Relaxed structures: Ag3Al5

In Ag3Al5, one Al atom in 20 (site 5 of 5) was replaced by Ge, Cd or Pb. All runs used one cell of 32 atoms, in which the atoms and the lattice relaxed.

Ag3Al5 (P4mm), relaxed in SOGGA (VASP):
{"group": "P4mm", "cell": {"a": 2.859, "c": 15.668}, "sites": [["Ag", "1a", 0, 0, 0.0032], ["Ag", "1a", 0, 0, 0.2455], ["Ag", "1b", 0.5, 0.5, 0.3805], ["Al", "1a", 0, 0, 0.5001], ["Al", "1a", 0, 0, 0.7523], ["Al", "1b", 0.5, 0.5, 0.1264], ["Al", "1b", 0.5, 0.5, 0.6266], ["Al", "1b", 0.5, 0.5, 0.8797]]}

Ag3Al5 (P4mm), relaxed in r2SCAN+rVV10 (our DFT code):
{"group": "P4mm", "cell": {"a": 2.856, "c": 15.837}, "sites": [["Ag", "1a", 0, 0, 0.0014], ["Ag", "1a", 0, 0, 0.2455], ["Ag", "1b", 0.5, 0.5, 0.3825], ["Al", "1a", 0, 0, 0.5035], ["Al", "1a", 0, 0, 0.7516], ["Al", "1b", 0.5, 0.5, 0.1252], ["Al", "1b", 0.5, 0.5, 0.6279], ["Al", "1b", 0.5, 0.5, 0.8768]]}

Ag3Al5 (P4mm), relaxed in HSE06 (our DFT code):
{"group": "P4mm", "cell": {"a": 2.879, "c": 16.037}, "sites": [["Ag", "1a", 0, 0, 0.0011], ["Ag", "1a", 0, 0, 0.2448], ["Ag", "1b", 0.5, 0.5, 0.3831], ["Al", "1a", 0, 0, 0.5041], ["Al", "1a", 0, 0, 0.7514], ["Al", "1b", 0.5, 0.5, 0.1247], ["Al", "1b", 0.5, 0.5, 0.6282], ["Al", "1b", 0.5, 0.5, 0.8768]]}

Ge substituting for Al (site 5 of 5) in Ag3Al5 (P4mm), 1 in 20, relaxed in r2SCAN (our DFT code):
{"group": "I4mm", "cell": {"a": 5.724, "c": 32.007}, "sites": [["Ag", "2a", 0, 0, 0.0582], ["Ag", "2a", 0, 0, 0.5583], ["Ag", "4b", 0, 0.5, 0.0583], ["Ag", "8c", 0.2478, 0.2478, 0.7483], ["Ag", "8c", 0.2497, 0.2497, 0.1269], ["Al", "2a", 0, 0, 0.1873], ["Al", "2a", 0, 0, 0.436], ["Al", "2a", 0, 0, 0.6862], ["Al", "2a", 0, 0, 0.8118], ["Al", "2a", 0, 0, 0.9367], ["Al", "4b", 0, 0.5, 0.1869], ["Al", "4b", 0, 0.5, 0.312], ["Al", "4b", 0, 0.5, 0.4364], ["Al", "8c", 0.2461, 0.2461, 0.8753], ["Al", "8c", 0.2497, 0.2497, 0.4982], ["Ge", "2a", 0, 0, 0.3151]]}

Ge substituting for Al (site 5 of 5) in Ag3Al5 (P4mm), 1 in 20, relaxed in PBEsol (our DFT code):
{"group": "I4mm", "cell": {"a": 5.744, "c": 31.527}, "sites": [["Ag", "2a", 0, 0, 0.0594], ["Ag", "2a", 0, 0, 0.5594], ["Ag", "4b", 0, 0.5, 0.0595], ["Ag", "8c", 0.248, 0.248, 0.7473], ["Ag", "8c", 0.2497, 0.2497, 0.127], ["Al", "2a", 0, 0, 0.1867], ["Al", "2a", 0, 0, 0.4366], ["Al", "2a", 0, 0, 0.6858], ["Al", "2a", 0, 0, 0.8102], ["Al", "2a", 0, 0, 0.9375], ["Al", "4b", 0, 0.5, 0.1863], ["Al", "4b", 0, 0.5, 0.3103], ["Al", "4b", 0, 0.5, 0.4372], ["Al", "8c", 0.2462, 0.2462, 0.8747], ["Al", "8c", 0.2496, 0.2496, 0.5001], ["Ge", "2a", 0, 0, 0.3129]]}

Ge substituting for Al (site 5 of 5) in Ag3Al5 (P4mm), 1 in 20, relaxed in SOGGA (VASP):
{"group": "I4mm", "cell": {"a": 5.722, "c": 31.419}, "sites": [["Ag", "2a", 0, 0, 0.0597], ["Ag", "2a", 0, 0, 0.5597], ["Ag", "4b", 0, 0.5, 0.0597], ["Ag", "8c", 0.2482, 0.2482, 0.7474], ["Ag", "8c", 0.2498, 0.2498, 0.1268], ["Al", "2a", 0, 0, 0.1866], ["Al", "2a", 0, 0, 0.4367], ["Al", "2a", 0, 0, 0.6857], ["Al", "2a", 0, 0, 0.8101], ["Al", "2a", 0, 0, 0.9374], ["Al", "4b", 0, 0.5, 0.1862], ["Al", "4b", 0, 0.5, 0.3102], ["Al", "4b", 0, 0.5, 0.4372], ["Al", "8c", 0.2466, 0.2466, 0.8746], ["Al", "8c", 0.2497, 0.2497, 0.5003], ["Ge", "2a", 0, 0, 0.3127]]}

Ge substituting for Al (site 5 of 5) in Ag3Al5 (P4mm), 1 in 20, relaxed in r2SCAN+rVV10 (our DFT code):
{"group": "I4mm", "cell": {"a": 5.709, "c": 31.863}, "sites": [["Ag", "2a", 0, 0, 0.0586], ["Ag", "2a", 0, 0, 0.5587], ["Ag", "4b", 0, 0.5, 0.0587], ["Ag", "8c", 0.2479, 0.2479, 0.7481], ["Ag", "8c", 0.2497, 0.2497, 0.1267], ["Al", "2a", 0, 0, 0.1871], ["Al", "2a", 0, 0, 0.4361], ["Al", "2a", 0, 0, 0.6861], ["Al", "2a", 0, 0, 0.8115], ["Al", "2a", 0, 0, 0.9369], ["Al", "4b", 0, 0.5, 0.1867], ["Al", "4b", 0, 0.5, 0.3117], ["Al", "4b", 0, 0.5, 0.4366], ["Al", "8c", 0.2462, 0.2462, 0.8752], ["Al", "8c", 0.2497, 0.2497, 0.4986], ["Ge", "2a", 0, 0, 0.3148]]}

Ge substituting for Al (site 5 of 5) in Ag3Al5 (P4mm), 1 in 20, relaxed in HSE06 (our DFT code):
{"group": "I4mm", "cell": {"a": 5.759, "c": 32.231}, "sites": [["Ag", "2a", 0, 0, 0.0582], ["Ag", "2a", 0, 0, 0.5584], ["Ag", "4b", 0, 0.5, 0.0583], ["Ag", "8c", 0.2478, 0.2478, 0.7483], ["Ag", "8c", 0.2496, 0.2496, 0.1271], ["Al", "2a", 0, 0, 0.1875], ["Al", "2a", 0, 0, 0.4359], ["Al", "2a", 0, 0, 0.6863], ["Al", "2a", 0, 0, 0.8117], ["Al", "2a", 0, 0, 0.9368], ["Al", "4b", 0, 0.5, 0.1871], ["Al", "4b", 0, 0.5, 0.3118], ["Al", "4b", 0, 0.5, 0.4364], ["Al", "8c", 0.2461, 0.2461, 0.8752], ["Al", "8c", 0.2495, 0.2495, 0.4981], ["Ge", "2a", 0, 0, 0.3144]]}

Cd substituting for Al (site 5 of 5) in Ag3Al5 (P4mm), 1 in 20, relaxed in r2SCAN (our DFT code):
{"group": "I4mm", "cell": {"a": 5.755, "c": 31.819}, "sites": [["Ag", "2a", 0, 0, 0.0581], ["Ag", "2a", 0, 0, 0.559], ["Ag", "4b", 0, 0.5, 0.0586], ["Ag", "8c", 0.2474, 0.2474, 0.7476], ["Ag", "8c", 0.2494, 0.2494, 0.127], ["Al", "2a", 0, 0, 0.1871], ["Al", "2a", 0, 0, 0.4364], ["Al", "2a", 0, 0, 0.6862], ["Al", "2a", 0, 0, 0.8115], ["Al", "2a", 0, 0, 0.9379], ["Al", "4b", 0, 0.5, 0.1866], ["Al", "4b", 0, 0.5, 0.3118], ["Al", "4b", 0, 0.5, 0.4371], ["Al", "8c", 0.2468, 0.2468, 0.8758], ["Al", "8c", 0.2487, 0.2487, 0.4984], ["Cd", "2a", 0, 0, 0.3119]]}

Cd substituting for Al (site 5 of 5) in Ag3Al5 (P4mm), 1 in 20, relaxed in PBEsol (our DFT code):
{"group": "I4mm", "cell": {"a": 5.766, "c": 31.398}, "sites": [["Ag", "2a", 0, 0, 0.0592], ["Ag", "2a", 0, 0, 0.5602], ["Ag", "4b", 0, 0.5, 0.0597], ["Ag", "8c", 0.2476, 0.2476, 0.7466], ["Ag", "8c", 0.2493, 0.2493, 0.1271], ["Al", "2a", 0, 0, 0.1864], ["Al", "2a", 0, 0, 0.437], ["Al", "2a", 0, 0, 0.6856], ["Al", "2a", 0, 0, 0.8096], ["Al", "2a", 0, 0, 0.9388], ["Al", "4b", 0, 0.5, 0.186], ["Al", "4b", 0, 0.5, 0.3099], ["Al", "4b", 0, 0.5, 0.4378], ["Al", "8c", 0.2466, 0.2466, 0.8753], ["Al", "8c", 0.2484, 0.2484, 0.5003], ["Cd", "2a", 0, 0, 0.311]]}

Cd substituting for Al (site 5 of 5) in Ag3Al5 (P4mm), 1 in 20, relaxed in SOGGA (VASP):
{"group": "I4mm", "cell": {"a": 5.747, "c": 31.292}, "sites": [["Ag", "2a", 0, 0, 0.0595], ["Ag", "2a", 0, 0, 0.5604], ["Ag", "4b", 0, 0.5, 0.0599], ["Ag", "8c", 0.2475, 0.2475, 0.7465], ["Ag", "8c", 0.2494, 0.2494, 0.1269], ["Al", "2a", 0, 0, 0.1862], ["Al", "2a", 0, 0, 0.4371], ["Al", "2a", 0, 0, 0.6855], ["Al", "2a", 0, 0, 0.8097], ["Al", "2a", 0, 0, 0.9387], ["Al", "4b", 0, 0.5, 0.1859], ["Al", "4b", 0, 0.5, 0.3098], ["Al", "4b", 0, 0.5, 0.4378], ["Al", "8c", 0.2469, 0.2469, 0.8753], ["Al", "8c", 0.2485, 0.2485, 0.5005], ["Cd", "2a", 0, 0, 0.3109]]}

Cd substituting for Al (site 5 of 5) in Ag3Al5 (P4mm), 1 in 20, relaxed in r2SCAN+rVV10 (our DFT code):
{"group": "I4mm", "cell": {"a": 5.74, "c": 31.672}, "sites": [["Ag", "2a", 0, 0, 0.0585], ["Ag", "2a", 0, 0, 0.5593], ["Ag", "4b", 0, 0.5, 0.059], ["Ag", "8c", 0.2475, 0.2475, 0.7474], ["Ag", "8c", 0.2494, 0.2494, 0.1269], ["Al", "2a", 0, 0, 0.1869], ["Al", "2a", 0, 0, 0.4365], ["Al", "2a", 0, 0, 0.686], ["Al", "2a", 0, 0, 0.8111], ["Al", "2a", 0, 0, 0.9381], ["Al", "4b", 0, 0.5, 0.1864], ["Al", "4b", 0, 0.5, 0.3116], ["Al", "4b", 0, 0.5, 0.4372], ["Al", "8c", 0.2466, 0.2466, 0.8757], ["Al", "8c", 0.2487, 0.2487, 0.4987], ["Cd", "2a", 0, 0, 0.3117]]}

Cd substituting for Al (site 5 of 5) in Ag3Al5 (P4mm), 1 in 20, relaxed in HSE06 (our DFT code):
{"group": "I4mm", "cell": {"a": 5.792, "c": 32.035}, "sites": [["Ag", "2a", 0, 0, 0.0581], ["Ag", "2a", 0, 0, 0.559], ["Ag", "4b", 0, 0.5, 0.0586], ["Ag", "8c", 0.2474, 0.2474, 0.7475], ["Ag", "8c", 0.2494, 0.2494, 0.1272], ["Al", "2a", 0, 0, 0.1871], ["Al", "2a", 0, 0, 0.4363], ["Al", "2a", 0, 0, 0.6863], ["Al", "2a", 0, 0, 0.8111], ["Al", "2a", 0, 0, 0.9382], ["Al", "4b", 0, 0.5, 0.1867], ["Al", "4b", 0, 0.5, 0.3116], ["Al", "4b", 0, 0.5, 0.4372], ["Al", "8c", 0.2466, 0.2466, 0.8757], ["Al", "8c", 0.2484, 0.2484, 0.4984], ["Cd", "2a", 0, 0, 0.3116]]}

Pb substituting for Al (site 5 of 5) in Ag3Al5 (P4mm), 1 in 20, relaxed in r2SCAN (our DFT code):
{"group": "I4mm", "cell": {"a": 5.782, "c": 32.168}, "sites": [["Ag", "2a", 0, 0, 0.0582], ["Ag", "2a", 0, 0, 0.5587], ["Ag", "4b", 0, 0.5, 0.0585], ["Ag", "8c", 0.2439, 0.2439, 0.7446], ["Ag", "8c", 0.2493, 0.2493, 0.1259], ["Al", "2a", 0, 0, 0.1855], ["Al", "2a", 0, 0, 0.437], ["Al", "2a", 0, 0, 0.6835], ["Al", "2a", 0, 0, 0.8118], ["Al", "2a", 0, 0, 0.9401], ["Al", "4b", 0, 0.5, 0.1847], ["Al", "4b", 0, 0.5, 0.3128], ["Al", "4b", 0, 0.5, 0.4387], ["Al", "8c", 0.2404, 0.2404, 0.8789], ["Al", "8c", 0.2482, 0.2482, 0.4995], ["Pb", "2a", 0, 0, 0.3116]]}

Pb substituting for Al (site 5 of 5) in Ag3Al5 (P4mm), 1 in 20, relaxed in PBEsol (our DFT code):
{"group": "I4mm", "cell": {"a": 5.802, "c": 31.665}, "sites": [["Ag", "2a", 0, 0, 0.0592], ["Ag", "2a", 0, 0, 0.56], ["Ag", "4b", 0, 0.5, 0.0597], ["Ag", "8c", 0.2439, 0.2439, 0.7438], ["Ag", "8c", 0.249, 0.249, 0.1261], ["Al", "2a", 0, 0, 0.1851], ["Al", "2a", 0, 0, 0.4374], ["Al", "2a", 0, 0, 0.683], ["Al", "2a", 0, 0, 0.8097], ["Al", "2a", 0, 0, 0.9412], ["Al", "4b", 0, 0.5, 0.1843], ["Al", "4b", 0, 0.5, 0.3101], ["Al", "4b", 0, 0.5, 0.4394], ["Al", "8c", 0.2396, 0.2396, 0.8783], ["Al", "8c", 0.2478, 0.2478, 0.5014], ["Pb", "2a", 0, 0, 0.3108]]}

Pb substituting for Al (site 5 of 5) in Ag3Al5 (P4mm), 1 in 20, relaxed in SOGGA (VASP):
{"group": "I4mm", "cell": {"a": 5.778, "c": 31.553}, "sites": [["Ag", "2a", 0, 0, 0.0595], ["Ag", "2a", 0, 0, 0.5602], ["Ag", "4b", 0, 0.5, 0.0599], ["Ag", "8c", 0.244, 0.244, 0.7439], ["Ag", "8c", 0.2491, 0.2491, 0.1259], ["Al", "2a", 0, 0, 0.1851], ["Al", "2a", 0, 0, 0.4375], ["Al", "2a", 0, 0, 0.683], ["Al", "2a", 0, 0, 0.8097], ["Al", "2a", 0, 0, 0.9409], ["Al", "4b", 0, 0.5, 0.1843], ["Al", "4b", 0, 0.5, 0.3101], ["Al", "4b", 0, 0.5, 0.4393], ["Al", "8c", 0.2403, 0.2403, 0.8781], ["Al", "8c", 0.248, 0.248, 0.5015], ["Pb", "2a", 0, 0, 0.3107]]}

Pb substituting for Al (site 5 of 5) in Ag3Al5 (P4mm), 1 in 20, relaxed in r2SCAN+rVV10 (our DFT code):
{"group": "I4mm", "cell": {"a": 5.766, "c": 32.018}, "sites": [["Ag", "2a", 0, 0, 0.0586], ["Ag", "2a", 0, 0, 0.5591], ["Ag", "4b", 0, 0.5, 0.0589], ["Ag", "8c", 0.244, 0.244, 0.7445], ["Ag", "8c", 0.2493, 0.2493, 0.1258], ["Al", "2a", 0, 0, 0.1854], ["Al", "2a", 0, 0, 0.4372], ["Al", "2a", 0, 0, 0.6834], ["Al", "2a", 0, 0, 0.8114], ["Al", "2a", 0, 0, 0.9402], ["Al", "4b", 0, 0.5, 0.1846], ["Al", "4b", 0, 0.5, 0.3124], ["Al", "4b", 0, 0.5, 0.4388], ["Al", "8c", 0.2405, 0.2405, 0.8787], ["Al", "8c", 0.2483, 0.2483, 0.4998], ["Pb", "2a", 0, 0, 0.3114]]}

Pb substituting for Al (site 5 of 5) in Ag3Al5 (P4mm), 1 in 20, relaxed in HSE06 (our DFT code):
{"group": "I4mm", "cell": {"a": 5.817, "c": 32.4}, "sites": [["Ag", "2a", 0, 0, 0.0582], ["Ag", "2a", 0, 0, 0.5588], ["Ag", "4b", 0, 0.5, 0.0585], ["Ag", "8c", 0.2442, 0.2442, 0.7446], ["Ag", "8c", 0.2493, 0.2493, 0.1261], ["Al", "2a", 0, 0, 0.1856], ["Al", "2a", 0, 0, 0.4368], ["Al", "2a", 0, 0, 0.6837], ["Al", "2a", 0, 0, 0.8115], ["Al", "2a", 0, 0, 0.9403], ["Al", "4b", 0, 0.5, 0.1849], ["Al", "4b", 0, 0.5, 0.3124], ["Al", "4b", 0, 0.5, 0.4387], ["Al", "8c", 0.2401, 0.2401, 0.8788], ["Al", "8c", 0.2478, 0.2478, 0.4994], ["Pb", "2a", 0, 0, 0.3114]]}
